Relaxed structures: Ba2LaTaO6

In Ba2LaTaO6, one Ta atom in 4 was replaced by Mn, Cu or In. All runs used one cell of 40 atoms, in which the atoms and the lattice relaxed.

Mn substituting for Ta in Ba2LaTaO6 (R-3), 1 in 4, spin-polarized, relaxed in r2SCAN:
{"group": "R-3", "cell": {"a": 12.208, "c": 14.821}, "sites": [["Ba", "6c", 0, 0, 0.2506], ["Ba", "18f", 0.0103, 0.5037, 0.2508], ["La", "3a", 0, 0, 0], ["La", "9e", 0, 0.5, 0], ["Mn", "3b", 0, 0, 0.5], ["O", "18f", 0.0078, 0.2279, 0.7638], ["O", "18f", 0.0256, 0.7374, 0.7462], ["O", "18f", 0.0528, 0.8708, 0.908], ["O", "18f", 0.0649, 0.1486, 0.4254], ["Ta", "9d", 0, 0.5, 0.5]]}

Mn substituting for Ta in Ba2LaTaO6 (R-3), 1 in 4, spin-polarized, relaxed in PBEsol (doubtful):
{"group": "R-3", "cell": {"a": 12.106, "c": 14.657}, "sites": [["Ba", "6c", 0, 0, 0.2507], ["Ba", "18f", 0.0118, 0.5039, 0.2507], ["La", "3a", 0, 0, 0], ["La", "9e", 0, 0.5, 0], ["Mn", "3b", 0, 0, 0.5], ["O", "18f", 0.0066, 0.2246, 0.7642], ["O", "18f", 0.0267, 0.7351, 0.7441], ["O", "18f", 0.0483, 0.867, 0.908], ["O", "18f", 0.0637, 0.1472, 0.4262], ["Ta", "9d", 0, 0.5, 0.5]]}

Mn substituting for Ta in Ba2LaTaO6 (R-3), 1 in 4, spin-polarized, relaxed in r2SCAN+rVV10:
{"group": "R-3", "cell": {"a": 12.173, "c": 14.744}, "sites": [["Ba", "6c", 0, 0, 0.2514], ["Ba", "18f", 0.0103, 0.5036, 0.2507], ["La", "3a", 0, 0, 0], ["La", "9e", 0, 0.5, 0], ["Mn", "3b", 0, 0, 0.5], ["O", "18f", 0.0076, 0.227, 0.7639], ["O", "18f", 0.0256, 0.7368, 0.7459], ["O", "18f", 0.0522, 0.8699, 0.9085], ["O", "18f", 0.0646, 0.1484, 0.4253], ["Ta", "9d", 0, 0.5, 0.5]]}

Cu substituting for Ta in Ba2LaTaO6 (R-3), 1 in 4, relaxed in r2SCAN:
{"group": "R-3", "cell": {"a": 12.186, "c": 14.769}, "sites": [["Ba", "6c", 0, 0, 0.2517], ["Ba", "18f", 0.0095, 0.5026, 0.2506], ["Cu", "3b", 0, 0, 0.5], ["La", "3a", 0, 0, 0], ["La", "9e", 0, 0.5, 0], ["O", "18f", 0.0067, 0.2276, 0.7645], ["O", "18f", 0.0257, 0.7382, 0.7454], ["O", "18f", 0.0527, 0.8704, 0.9085], ["O", "18f", 0.0667, 0.1491, 0.4252], ["Ta", "9d", 0, 0.5, 0.5]]}

Cu substituting for Ta in Ba2LaTaO6 (R-3), 1 in 4, relaxed in PBEsol:
{"group": "R-3", "cell": {"a": 12.107, "c": 14.628}, "sites": [["Ba", "6c", 0, 0, 0.2515], ["Ba", "18f", 0.01, 0.5023, 0.2511], ["Cu", "3b", 0, 0, 0.5], ["La", "3a", 0, 0, 0], ["La", "9e", 0, 0.5, 0], ["O", "18f", 0.006, 0.2246, 0.7646], ["O", "18f", 0.0266, 0.7362, 0.7438], ["O", "18f", 0.0492, 0.8674, 0.9087], ["O", "18f", 0.066, 0.15, 0.4246], ["Ta", "9d", 0, 0.5, 0.5]]}

Cu substituting for Ta in Ba2LaTaO6 (R-3), 1 in 4, relaxed in r2SCAN+rVV10:
{"group": "R-3", "cell": {"a": 12.147, "c": 14.703}, "sites": [["Ba", "6c", 0, 0, 0.2516], ["Ba", "18f", 0.0099, 0.5028, 0.2506], ["Cu", "3b", 0, 0, 0.5], ["La", "3a", 0, 0, 0], ["La", "9e", 0, 0.5, 0], ["O", "18f", 0.0063, 0.2269, 0.7647], ["O", "18f", 0.0259, 0.7379, 0.7449], ["O", "18f", 0.0519, 0.8696, 0.9086], ["O", "18f", 0.0669, 0.149, 0.4251], ["Ta", "9d", 0, 0.5, 0.5]]}

Cu substituting for Ta in Ba2LaTaO6 (R-3), 1 in 4, relaxed in HSE06:
{"group": "R-3", "cell": {"a": 12.151, "c": 14.76}, "sites": [["Ba", "6c", 0, 0, 0.2512], ["Ba", "18f", 0.0098, 0.5028, 0.2506], ["Cu", "3b", 0, 0, 0.5], ["La", "3a", 0, 0, 0], ["La", "9e", 0, 0.5, 0], ["O", "18f", 0.0065, 0.2274, 0.7646], ["O", "18f", 0.026, 0.738, 0.7451], ["O", "18f", 0.052, 0.8701, 0.908], ["O", "18f", 0.0673, 0.1492, 0.4254], ["Ta", "9d", 0, 0.5, 0.5]]}

In substituting for Ta in Ba2LaTaO6 (R-3), 1 in 4, relaxed in r2SCAN:
{"group": "R-3", "cell": {"a": 12.335, "c": 14.839}, "sites": [["Ba", "6c", 0, 0, 0.2516], ["Ba", "18f", 0.0004, 0.5, 0.2525], ["In", "3b", 0, 0, 0.5], ["La", "3a", 0, 0, 0], ["La", "9e", 0, 0.5, 0], ["O", "18f", 0.0177, 0.2282, 0.756], ["O", "18f", 0.0183, 0.7281, 0.7554], ["O", "18f", 0.0537, 0.161, 0.419], ["O", "18f", 0.0606, 0.8773, 0.9106], ["Ta", "9d", 0, 0.5, 0.5]]}

In substituting for Ta in Ba2LaTaO6 (R-3), 1 in 4, relaxed in PBEsol:
{"group": "R-3", "cell": {"a": 12.265, "c": 14.695}, "sites": [["Ba", "6c", 0, 0, 0.2521], ["Ba", "18f", 0.0007, 0.5002, 0.2532], ["In", "3b", 0, 0, 0.5], ["La", "3a", 0, 0, 0], ["La", "9e", 0, 0.5, 0], ["O", "18f", 0.0175, 0.2258, 0.7555], ["O", "18f", 0.0185, 0.7259, 0.7544], ["O", "18f", 0.0521, 0.1616, 0.4185], ["O", "18f", 0.0578, 0.8748, 0.9112], ["Ta", "9d", 0, 0.5, 0.5]]}

In substituting for Ta in Ba2LaTaO6 (R-3), 1 in 4, relaxed in r2SCAN+rVV10:
{"group": "R-3", "cell": {"a": 12.297, "c": 14.771}, "sites": [["Ba", "6c", 0, 0, 0.251], ["Ba", "18f", 0.001, 0.5001, 0.2524], ["In", "3b", 0, 0, 0.5], ["La", "3a", 0, 0, 0], ["La", "9e", 0, 0.5, 0], ["O", "18f", 0.0166, 0.2275, 0.7568], ["O", "18f", 0.0192, 0.7287, 0.7541], ["O", "18f", 0.0548, 0.1609, 0.4192], ["O", "18f", 0.0592, 0.8761, 0.9106], ["Ta", "9d", 0, 0.5, 0.5]]}

In substituting for Ta in Ba2LaTaO6 (R-3), 1 in 4, relaxed in HSE06:
{"group": "R-3", "cell": {"a": 12.299, "c": 14.83}, "sites": [["Ba", "6c", 0, 0, 0.2501], ["Ba", "18f", 0.0005, 0.4996, 0.2533], ["In", "3b", 0, 0, 0.5], ["La", "3a", 0, 0, 0], ["La", "9e", 0, 0.5, 0], ["O", "18f", 0.0165, 0.2275, 0.7571], ["O", "18f", 0.0195, 0.7288, 0.7539], ["O", "18f", 0.055, 0.1612, 0.4191], ["O", "18f", 0.0589, 0.876, 0.9104], ["Ta", "9d", 0, 0.5, 0.5]]}
